Relaxed structures: Ti3InN

In Ti3InN, every In atom was replaced by Al, Y or Tl. Each began in the structure of Ti3InN, and the atoms and the lattice relaxed within its symmetry.

Ti3TlN (Pm-3m), relaxed in PBEsol (Quantum ESPRESSO):
{"group": "Pm-3m", "cell": {"a": 4.158}, "sites": [["N", "1b", 0.5, 0.5, 0.5], ["Ti", "3c", 0, 0.5, 0.5], ["Tl", "1a", 0, 0, 0]]}

Ti3AlN (Pm-3m), held on the lattice of Ti3InN, relaxed in PBEsol (Quantum ESPRESSO):
{"group": "Pm-3m", "cell": {"a": 4.149}, "sites": [["Al", "1a", 0, 0, 0], ["N", "1b", 0.5, 0.5, 0.5], ["Ti", "3c", 0, 0.5, 0.5]]}
